Relaxed structures: Ru4PdSi5

Films of Ru4PdSi5 with (110) faces were cut to different thicknesses. Each has the bulk's composition, and bare surfaces. The in-plane lattice was held at the bulk's, and all atoms relaxed.

Ru4PdSi5 (P4/mmm), relaxed in PBEsol:
{"group": "P4/mmm", "cell": {"a": 2.917, "c": 14.814}, "sites": [["Pd", "1b", 0, 0, 0.5], ["Ru", "2g", 0, 0, 0.0982], ["Ru", "2g", 0, 0, 0.2947], ["Si", "1c", 0.5, 0.5, 0], ["Si", "2h", 0.5, 0.5, 0.196], ["Si", "2h", 0.5, 0.5, 0.3924]]}

The (110) surface of Ru4PdSi5 (P4/mmm), 4.1 Å film, relaxed in r2SCAN:
20
Lattice="14.8948 0 0 0 4.1265 0 0 0 15.0627" pbc="T T F"
Si 5.796 0 6.516
Si 9.099 0 6.516
Ru 1.494 2.063 6.536
Ru 4.477 2.063 6.527
Pd 7.447 2.063 6.504
Ru 10.417 2.063 6.527
Ru 13.401 2.063 6.536
Si 0 0 6.58
Si 2.953 0 6.564
Si 11.942 0 6.564
Ru 1.494 0 8.526
Ru 4.477 0 8.536
Ru 10.417 0 8.536
Ru 13.401 0 8.526
Si 0 2.063 8.482
Si 2.953 2.063 8.498
Si 5.796 2.063 8.546
Si 9.099 2.063 8.546
Si 11.942 2.063 8.498
Pd 7.447 0 8.558

The (110) surface of Ru4PdSi5 (P4/mmm), 4.1 Å film, relaxed in PBEsol:
20
Lattice="14.8137 0 0 0 4.1249 0 0 0 15.0627" pbc="T T F"
Si 5.781 0 6.51
Si 9.032 0 6.51
Ru 1.487 2.062 6.54
Ru 4.46 2.062 6.53
Pd 7.407 2.062 6.51
Ru 10.354 2.062 6.53
Ru 13.327 2.062 6.54
Si 0 0 6.567
Si 2.937 0 6.555
Si 11.877 0 6.555
Ru 1.487 0 8.523
Ru 4.46 0 8.533
Ru 10.354 0 8.533
Ru 13.327 0 8.523
Si 0 2.062 8.496
Si 2.937 2.062 8.508
Si 11.877 2.062 8.508
Pd 7.407 0 8.553
Si 5.781 2.062 8.553
Si 9.032 2.062 8.553

The (110) surface of Ru4PdSi5 (P4/mmm), 6.2 Å film, relaxed in r2SCAN:
30
Lattice="14.8948 0 0 0 4.1265 0 0 0 17.1254" pbc="T T F"
Si 2.901 0 6.447
Si 5.735 0 6.408
Si 9.16 0 6.408
Si 11.994 0 6.447
Si 0 0 6.491
Ru 1.47 2.063 6.607
Ru 4.414 2.063 6.58
Pd 7.447 2.063 6.562
Ru 10.481 2.063 6.58
Ru 13.425 2.063 6.607
Ru 1.505 0 8.563
Ru 4.505 0 8.563
Pd 7.447 0 8.563
Ru 10.39 0 8.563
Ru 13.389 0 8.563
Si 0 2.063 8.563
Si 2.938 2.063 8.563
Si 5.799 2.063 8.563
Si 9.096 2.063 8.563
Si 11.957 2.063 8.563
Ru 1.47 2.063 10.518
Ru 4.414 2.063 10.546
Ru 10.481 2.063 10.546
Ru 13.425 2.063 10.518
Si 0 0 10.634
Pd 7.447 2.063 10.563
Si 2.901 0 10.678
Si 5.735 0 10.718
Si 9.16 0 10.718
Si 11.994 0 10.678

The (110) surface of Ru4PdSi5 (P4/mmm), 6.2 Å film, relaxed in PBEsol:
30
Lattice="14.8137 0 0 0 4.1249 0 0 0 17.1254" pbc="T T F"
Si 2.885 0 6.445
Si 5.734 0 6.414
Si 9.08 0 6.414
Si 11.929 0 6.445
Si 0 0 6.478
Ru 1.46 2.062 6.61
Ru 4.396 2.062 6.583
Pd 7.407 2.062 6.558
Ru 10.417 2.062 6.583
Ru 13.354 2.062 6.61
Ru 1.504 0 8.563
Ru 4.495 0 8.563
Pd 7.407 0 8.563
Ru 10.319 0 8.563
Ru 13.31 0 8.563
Si 0 2.062 8.563
Si 2.93 2.062 8.563
Si 5.785 2.062 8.563
Si 9.029 2.062 8.563
Si 11.884 2.062 8.563
Ru 1.46 2.062 10.516
Ru 4.396 2.062 10.543
Ru 10.417 2.062 10.543
Ru 13.354 2.062 10.516
Si 0 0 10.648
Pd 7.407 2.062 10.567
Si 2.885 0 10.681
Si 5.734 0 10.711
Si 9.08 0 10.711
Si 11.929 0 10.681

The (110) surface of Ru4PdSi5 (P4/mmm), 8.3 Å film, relaxed in r2SCAN:
40
Lattice="14.8948 0 0 0 4.1265 0 0 0 19.1881" pbc="T T F"
Si 2.88 0 6.412
Si 5.681 0 6.407
Si 9.214 0 6.407
Si 12.015 0 6.412
Si 0 0 6.489
Ru 1.472 2.063 6.598
Ru 4.383 2.063 6.568
Pd 7.447 2.063 6.56
Ru 10.512 2.063 6.568
Ru 13.423 2.063 6.598
Si 0 2.063 8.528
Si 2.914 2.063 8.52
Si 5.79 2.063 8.466
Si 9.105 2.063 8.466
Si 11.981 2.063 8.52
Ru 1.485 0 8.61
Ru 4.46 0 8.601
Pd 7.447 0 8.583
Ru 10.435 0 8.601
Ru 13.41 0 8.61
Ru 1.485 2.063 10.578
Ru 4.46 2.063 10.587
Pd 7.447 2.063 10.605
Ru 10.435 2.063 10.587
Ru 13.41 2.063 10.578
Si 0 0 10.66
Si 2.914 0 10.668
Si 5.79 0 10.722
Si 9.105 0 10.722
Si 11.981 0 10.668
Ru 1.472 0 12.59
Ru 4.383 0 12.621
Pd 7.447 0 12.628
Ru 10.512 0 12.621
Ru 13.423 0 12.59
Si 0 2.063 12.699
Si 2.88 2.063 12.777
Si 5.681 2.063 12.781
Si 9.214 2.063 12.781
Si 12.015 2.063 12.777

The (110) surface of Ru4PdSi5 (P4/mmm), 8.3 Å film, relaxed in PBEsol:
40
Lattice="14.8137 0 0 0 4.1249 0 0 0 19.1881" pbc="T T F"
Si 2.869 0 6.418
Si 5.693 0 6.412
Si 9.121 0 6.412
Si 11.945 0 6.418
Si 0 0 6.48
Ru 1.467 2.062 6.601
Ru 4.38 2.062 6.573
Pd 7.407 2.062 6.553
Ru 10.434 2.062 6.573
Ru 13.347 2.062 6.601
Si 0 2.062 8.533
Si 2.908 2.062 8.524
Si 5.778 2.062 8.479
Si 9.036 2.062 8.479
Si 11.906 2.062 8.524
Ru 1.482 0 8.61
Ru 4.447 0 8.601
Pd 7.407 0 8.586
Ru 10.367 0 8.601
Ru 13.332 0 8.61
Ru 1.482 2.062 10.578
Ru 4.447 2.062 10.587
Pd 7.407 2.062 10.602
Ru 10.367 2.062 10.587
Ru 13.332 2.062 10.578
Si 0 0 10.656
Si 2.908 0 10.664
Si 5.778 0 10.709
Si 9.036 0 10.709
Si 11.906 0 10.664
Ru 1.467 0 12.587
Ru 4.38 0 12.615
Pd 7.407 0 12.636
Ru 10.434 0 12.615
Ru 13.347 0 12.587
Si 0 2.062 12.709
Si 2.869 2.062 12.77
Si 5.693 2.062 12.776
Si 9.121 2.062 12.776
Si 11.945 2.062 12.77
